Relaxed structures: LiSnAs

The amount of Ge in LiSnAs was varied, by putting it in place of one As atom in cells of 24 and 12 atoms. In each cell the atoms and the lattice relaxed.

LiSnAs (R-3m), relaxed in LDA (GPAW):
{"group": "R-3m", "cell": {"a": 4.162, "c": 25.295}, "sites": [["As", "6c", 0, 0, 0.0963], ["Li", "6c", 0, 0, 0.1995], ["Sn", "6c", 0, 0, 0.3751]]}

LiSnAs (R-3m), relaxed in N12 (VASP):
{"group": "R-3m", "cell": {"a": 4.184, "c": 25.702}, "sites": [["As", "6c", 0, 0, 0.0971], ["Li", "6c", 0, 0, 0.2002], ["Sn", "6c", 0, 0, 0.3763]]}

LiSnAs (R-3m), relaxed in TPSS (VASP):
{"group": "R-3m", "cell": {"a": 4.238, "c": 26.041}, "sites": [["As", "6c", 0, 0, 0.0966], ["Li", "6c", 0, 0, 0.1993], ["Sn", "6c", 0, 0, 0.3756]]}

LiSnAs (R-3m), relaxed in HSE06 (VASP):
{"group": "R-3m", "cell": {"a": 4.203, "c": 25.964}, "sites": [["As", "6c", 0, 0, 0.0964], ["Li", "6c", 0, 0, 0.1987], ["Sn", "6c", 0, 0, 0.3764]]}

LiSnAs (R-3m), relaxed in vdW-DF-cx (SIESTA):
{"group": "R-3m", "cell": {"a": 4.251, "c": 26.104}, "sites": [["As", "6c", 0, 0, 0.0967], ["Li", "6c", 0, 0, 0.1992], ["Sn", "6c", 0, 0, 0.3754]]}

Ge substituting for As in LiSnAs (R-3m), 12.5% Ge, relaxed in r2SCAN (VASP):
{"group": "R3m", "cell": {"a": 8.38, "c": 26.122}, "sites": [["As", "3a", 0, 0, 0.9013], ["As", "9b", 0.0005, 0.5003, 0.0961], ["As", "9b", 0.1677, 0.3353, 0.2362], ["Ge", "3a", 0, 0, 0.098], ["Li", "3a", 0, 0, 0.2006], ["Li", "3a", 0, 0, 0.7993], ["Li", "9b", 0.0029, 0.5014, 0.1984], ["Li", "9b", 0.167, 0.3341, 0.1345], ["Sn", "3a", 0, 0, 0.3762], ["Sn", "3a", 0, 0, 0.6268], ["Sn", "9b", 0.001, 0.5005, 0.6226], ["Sn", "9b", 0.1715, 0.343, 0.7114]]}

Ge substituting for As in LiSnAs (R-3m), 12.5% Ge, relaxed in PBEsol (VASP):
{"group": "R3m", "cell": {"a": 8.355, "c": 25.766}, "sites": [["As", "3a", 0, 0, 0.0978], ["As", "9b", 0.0025, 0.5013, 0.0966], ["As", "9b", 0.1667, 0.3335, 0.2379], ["Ge", "3a", 0, 0, 0.9019], ["Li", "3a", 0, 0, 0.2005], ["Li", "3a", 0, 0, 0.799], ["Li", "9b", 0.0014, 0.5007, 0.1989], ["Li", "9b", 0.1673, 0.3347, 0.135], ["Sn", "3a", 0, 0, 0.3722], ["Sn", "3a", 0, 0, 0.6248], ["Sn", "9b", 0.0101, 0.505, 0.6231], ["Sn", "9b", 0.1668, 0.3337, 0.7098]]}

Ge substituting for As in LiSnAs (R-3m), 12.5% Ge, relaxed in LDA (GPAW):
{"group": "R3m", "cell": {"a": 8.276, "c": 25.453}, "sites": [["As", "3a", 0, 0, 0.9022], ["As", "9b", 0.0002, 0.5001, 0.0955], ["As", "9b", 0.1679, 0.3359, 0.2367], ["Ge", "3a", 0, 0, 0.0979], ["Li", "3a", 0, 0, 0.2009], ["Li", "3a", 0, 0, 0.7997], ["Li", "9b", 0.0012, 0.5006, 0.1983], ["Li", "9b", 0.1672, 0.3344, 0.1345], ["Sn", "3a", 0, 0, 0.3751], ["Sn", "3a", 0, 0, 0.628], ["Sn", "9b", 0.0003, 0.5001, 0.6237], ["Sn", "9b", 0.1716, 0.3431, 0.7101]]}

Ge substituting for As in LiSnAs (R-3m), 12.5% Ge, relaxed in N12 (VASP):
{"group": "R3m", "cell": {"a": 8.321, "c": 25.851}, "sites": [["As", "3a", 0, 0, 0.0985], ["As", "9b", 0.0002, 0.5001, 0.904], ["As", "9b", 0.0025, 0.5012, 0.0973], ["Ge", "3a", 0, 0, 0.9003], ["Li", "3a", 0, 0, 0.2009], ["Li", "3a", 0, 0, 0.7983], ["Li", "9b", 0.003, 0.5015, 0.1995], ["Li", "9b", 0.1672, 0.3344, 0.1346], ["Sn", "3a", 0, 0, 0.3734], ["Sn", "3a", 0, 0, 0.6236], ["Sn", "9b", 0.0111, 0.5056, 0.6221], ["Sn", "9b", 0.1669, 0.3338, 0.7108]]}

Ge substituting for As in LiSnAs (R-3m), 12.5% Ge, relaxed in TPSS (VASP):
{"group": "R3m", "cell": {"a": 8.431, "c": 26.164}, "sites": [["As", "3a", 0, 0, 0.0981], ["As", "9b", 0.0023, 0.5011, 0.0968], ["As", "9b", 0.1667, 0.3334, 0.2377], ["Ge", "3a", 0, 0, 0.9017], ["Li", "3a", 0, 0, 0.2004], ["Li", "3a", 0, 0, 0.7993], ["Li", "9b", 0.0026, 0.5013, 0.1987], ["Li", "9b", 0.1674, 0.3348, 0.135], ["Sn", "3a", 0, 0, 0.3725], ["Sn", "3a", 0, 0, 0.6244], ["Sn", "9b", 0.0108, 0.5054, 0.6228], ["Sn", "9b", 0.1669, 0.3338, 0.7102]]}

Ge substituting for As in LiSnAs (R-3m), 12.5% Ge, relaxed in HSE06 (VASP):
{"group": "R3m", "cell": {"a": 8.336, "c": 26.23}, "sites": [["As", "3a", 0, 0, 0.902], ["As", "9b", 0.0001, 0.5001, 0.0955], ["As", "9b", 0.1679, 0.3358, 0.2368], ["Ge", "3a", 0, 0, 0.0976], ["Li", "3a", 0, 0, 0.2002], ["Li", "3a", 0, 0, 0.8004], ["Li", "9b", 0.0018, 0.5009, 0.1974], ["Li", "9b", 0.167, 0.3341, 0.1354], ["Sn", "3a", 0, 0, 0.3763], ["Sn", "3a", 0, 0, 0.6269], ["Sn", "9b", 0.0008, 0.5004, 0.6226], ["Sn", "9b", 0.1713, 0.3426, 0.7112]]}

Ge substituting for As in LiSnAs (R-3m), 12.5% Ge, relaxed in vdW-DF-cx (SIESTA):
{"group": "R3m", "cell": {"a": 8.467, "c": 26.185}, "sites": [["As", "3a", 0, 0, 0.9021], ["As", "9b", 0.0001, 0.5001, 0.0957], ["As", "9b", 0.1677, 0.3355, 0.2365], ["Ge", "3a", 0, 0, 0.0979], ["Li", "3a", 0, 0, 0.2004], ["Li", "3a", 0, 0, 0.7998], ["Li", "9b", 0.0014, 0.5007, 0.1983], ["Li", "9b", 0.1672, 0.3344, 0.1346], ["Sn", "3a", 0, 0, 0.3753], ["Sn", "3a", 0, 0, 0.6278], ["Sn", "9b", 0.0001, 0.5001, 0.6236], ["Sn", "9b", 0.1717, 0.3434, 0.7103]]}

Ge substituting for As in LiSnAs (R-3m), 25% Ge, relaxed in r2SCAN (VASP):
12
Lattice="-4.1811 0 0 -2.0905 -3.6209 0 2.0905 -1.207 17.5289" pbc="T T T"
Sn -2.091 -1.207 1.255
Ge -2.091 -3.621 2.493
Li -4.181 -2.414 3.506
Li -2.091 -3.621 5.184
As -4.181 -2.414 6.204
Sn -2.091 -1.207 7.61
Sn -2.091 -3.621 9.899
As 0 -2.414 11.306
Li -2.091 -1.207 12.34
Li 0 -2.414 14.017
As -2.091 -1.207 14.947
Sn -2.091 -3.621 16.411

Ge substituting for As in LiSnAs (R-3m), 25% Ge, relaxed in PBEsol (VASP):
12
Lattice="-4.1722 0 0 -2.0861 -3.6132 0 2.0861 -1.2044 17.2297" pbc="T T T"
Sn -2.086 -1.204 1.191
Ge -2.086 -3.613 2.435
Li -4.172 -2.409 3.434
Li -2.086 -3.613 5.115
As -4.172 -2.409 6.108
Sn -2.086 -1.204 7.51
Sn -2.086 -3.613 9.702
As 0 -2.409 11.105
Li -2.086 -1.204 12.109
Li 0 -2.409 13.791
As -2.086 -1.204 14.714
Sn -2.086 -3.613 16.164

Ge substituting for As in LiSnAs (R-3m), 25% Ge, relaxed in N12 (VASP):
12
Lattice="-4.1555 0 0 -2.0778 -3.5988 0 2.0778 -1.1996 17.2863" pbc="T T T"
Sn -2.078 -1.2 1.203
Ge -2.078 -3.599 2.46
Li -4.156 -2.399 3.411
Li -2.078 -3.599 5.134
As -4.156 -2.399 6.101
Sn -2.078 -1.2 7.498
Sn -2.078 -3.599 9.769
As 0 -2.399 11.166
Li -2.078 -1.2 12.153
Li 0 -2.399 13.87
As -2.078 -1.2 14.752
Sn -2.078 -3.599 16.2

Ge substituting for As in LiSnAs (R-3m), 25% Ge, relaxed in TPSS (VASP):
12
Lattice="-4.2098 0 0 -2.1049 -3.6458 0 2.1049 -1.2153 17.5144" pbc="T T T"
Sn -2.105 -1.215 1.216
Ge -2.105 -3.646 2.473
Li -4.21 -2.431 3.494
Li -2.105 -3.646 5.19
As -4.21 -2.431 6.203
Sn -2.105 -1.215 7.622
Sn -2.105 -3.646 9.875
As 0 -2.431 11.294
Li -2.105 -1.215 12.321
Li 0 -2.431 14.024
As -2.105 -1.215 14.95
Sn -2.105 -3.646 16.424

Ge substituting for As in LiSnAs (R-3m), 25% Ge, relaxed in HSE06 (VASP):
12
Lattice="-4.1691 0 0 -2.0846 -3.6106 0 2.0846 -1.2035 17.5005" pbc="T T T"
Sn -2.085 -1.204 1.219
Ge -2.085 -3.611 2.477
Li -4.169 -2.407 3.545
Li -2.085 -3.611 5.194
As -4.169 -2.407 6.227
Sn -2.085 -1.204 7.618
Sn -2.085 -3.611 9.879
As 0 -2.407 11.27
Li -2.085 -1.204 12.308
Li 0 -2.407 13.963
As -2.085 -1.204 14.933
Sn -2.085 -3.611 16.37

Ge substituting for As in LiSnAs (R-3m), 25% Ge, relaxed in vdW-DF-cx (SIESTA):
12
Lattice="-4.2311 0 0 -2.1155 -3.6642 0 2.1155 -1.2214 17.495" pbc="T T T"
Sn -2.116 -1.221 1.211
Ge -2.116 -3.664 2.471
Li -4.231 -2.443 3.493
Li -2.116 -3.664 5.188
As -4.231 -2.443 6.198
Sn -2.116 -1.221 7.626
Sn -2.116 -3.664 9.855
As 0 -2.443 11.284
Li -2.116 -1.221 12.296
Li 0 -2.443 13.999
As -2.116 -1.221 14.936
Sn -2.116 -3.664 16.413
